MnPtS4 (P-1)

This crystal was modelled from MnPdO4 (C2/m) by replacing Pd by Pt, then replacing O by S.

Method
The geometry is from rVV10 (our DFT code, 420 eV cutoff) under symmetry constraints. Values from r2SCAN+rVV10 (our DFT code) follow a separate relaxation.

Computing times, on virtual CPUs of a shared AMD EPYC server
Method | k-points | One run
rVV10 (our DFT code) | 5×5×4 | 2.1 min on 1 CPU
r2SCAN+rVV10 (our DFT code) | 5×5×4 | 45 s on 2 CPUs
PBE0 (VASP) | 3×3×2 | not given
HSE06 (VASP) | 3×3×2 | not given
PBEsol+DMFT (w2dynamics) | 10×6×10 | not given
One run is the wall time to compute the 12-atom cell from scratch, at fixed geometry with those k-points, plus any analysis of its bands, orbitals and charges, which differs between methods. DMFT's k-points and times are for primitive cells, which can have fewer atoms, and one run covers its bands and all the iterations of its loop.

To within 0.02 Å, the relaxed crystal has the higher symmetry C2/m. In a test of crystals so near a higher symmetry, about one in twenty had stopped over 1 meV per atom short of its minimum. Spin-orbit coupling is left out of the properties listed below, though the crystal holds Pt. The formation energy's elemental references include antiferromagnetic fcc Mn and the S8 molecule. Bulk MnPtS4 was computed with one antiparallel order, which can lower its symmetry. At its relaxed geometry under rVV10, the parallel order ends within 15 meV per magnetic atom, so the true order is left open. The geometry comes from the rVV10 functional, which tends to make lattice constants too large, by up to about 3%.

Properties
Property | Method and value
Band gap (eV) | rVV10 gives 0.00, r2SCAN+rVV10 gives 0.15
Formation energy (eV/atom) | rVV10 gives −0.553, r2SCAN+rVV10 gives −0.672
Volume per atom (Å³) | rVV10 gives 18.80, r2SCAN+rVV10 gives 18.84
Bulk modulus (GPa) | rVV10 gives 44, r2SCAN+rVV10 gives 41
Shear modulus (GPa) | rVV10 gives 26, r2SCAN+rVV10 gives 26

It has no band gap in rVV10. Dynamical mean-field theory (PBEsol+DMFT in w2dynamics; U = 6.8 eV and J = 0.76 eV on Mn d; a static U of 3 eV on S p) describes the paramagnet at 600 K. Such results depend on U and J, and a gap is typically 0.6 eV off. The paramagnet is an insulator, whose states are 9% Mn d just below the gap and 37% just above. It has a gap of about 0.4 eV and unscreened d moments of up to 3.3 μB.

Stability
At 0 K, rVV10 finds no imaginary vibration at the zone centre.

Structure
Triclinic, P-1 (No. 2), with a = 3.514 Å, b = 6.059 Å, c = 6.336 Å, α = 118.3°, β = 106.0°, γ = 90.1°
S 2i (0.121, 0.448, 0.244), 2i (0.379, 0.038, 0.757)
Mn 1a (0, 0, 0)
Pt 1e (1/2, 1/2, 0)

Mn has 6 S at 2.37 to 2.38 Å; Pt has 6 S at 2.42 to 2.44 Å.